Relaxed structures: HfZr4C2N3

One point defect at a time was put into HfZr4C2N3: Zr vacancy (site 2 of 2); Hf interstitial. The perfect cell has 30 atoms. Its lattice was held, and the atoms relaxed.

HfZr4C2N3 (C2/m), relaxed in PBE (VASP):
{"group": "C2/m", "cell": {"a": 5.677, "b": 3.278, "c": 13.508, "beta": 98.05}, "sites": [["C", "4i", 0.0996, 0, 0.2988], ["Hf", "2a", 0, 0, 0], ["N", "2d", 0, 0.5, 0.5], ["N", "4i", 0.1974, 0.5, 0.0923], ["Zr", "4i", 0.1001, 0.5, 0.7999], ["Zr", "4i", 0.2006, 0, 0.6026]]}

A neutral Zr vacancy (site 2 of 2) in HfZr4C2N3 (C2/m), 30-atom cell, relaxed in PBE (VASP):
29
Lattice="-4.9166 -2.8386 0 4.9166 -2.8386 0 1.6389 0.9462 13.375" pbc="T T T"
Hf -1.634 -2.836 0
Hf 1.639 -2.843 0.004
Hf 4.912 -2.836 0.004
N -3.274 -1.897 1.244
N -0.001 -1.893 1.244
N 3.276 -1.887 1.244
Zr 0.005 -3.786 2.687
Zr 3.279 -3.779 2.687
Zr 1.634 -0.949 2.692
C -1.639 -2.839 3.989
C 1.639 -2.837 3.997
C 0.001 -0.001 3.997
Zr -3.246 -1.91 5.378
Zr -0.031 -1.91 5.378
Zr 3.278 -1.856 5.378
N 0.106 -3.846 6.628
N 3.278 -3.662 6.628
N 1.531 -1.009 6.629
Zr 1.638 -2.839 8.019
Zr -0.001 0 8.019
C 1.56 -4.686 9.444
C 3.278 -1.983 9.444
C 0.08 -1.846 9.443
Zr -0.041 -3.763 10.631
Zr -1.64 -0.992 10.631
Zr 1.676 -0.924 10.631
N -1.638 -2.838 12.131
N 1.638 -2.837 12.149
N 0.001 -0.001 12.149

A neutral Hf interstitial in HfZr4C2N3 (C2/m), 30-atom cell, relaxed in PBE (VASP):
31
Lattice="-4.9166 -2.8386 0 4.9166 -2.8386 0 1.6389 0.9462 13.375" pbc="T T T"
N -0.056 -1.925 0.868
N -3.332 -1.925 1.067
N 3.222 -1.923 1.067
Zr -0.052 -4.458 2.629
Zr -2.771 -3.492 2.633
Zr 2.669 -3.493 2.629
Hf -0.051 -1.922 2.917
C -1.59 -2.81 4.269
C 1.489 -2.81 4.268
C -0.05 -0.144 4.268
Zr 1.588 -4.76 5.479
Zr 3.227 -1.923 5.479
Zr -0.053 -1.923 5.725
N -0.052 -3.853 6.82
N 3.193 -3.796 6.82
N 1.619 -0.958 6.819
Zr -1.704 -2.876 8.152
Zr 1.599 -2.876 8.152
Zr 4.864 -2.854 8.152
C 1.585 -4.76 9.436
C -0.055 -1.924 9.447
C 3.226 -1.924 9.436
Zr -0.054 -3.819 10.693
Zr 3.221 -3.814 10.693
Zr 1.588 -0.976 10.692
N -1.68 -2.862 12.064
N 1.584 -2.885 12.065
N 4.849 -2.863 12.065
Hf -0.049 -1.92 13.294
Hf 3.218 -1.92 13.293
Hf 1.585 0.908 13.293
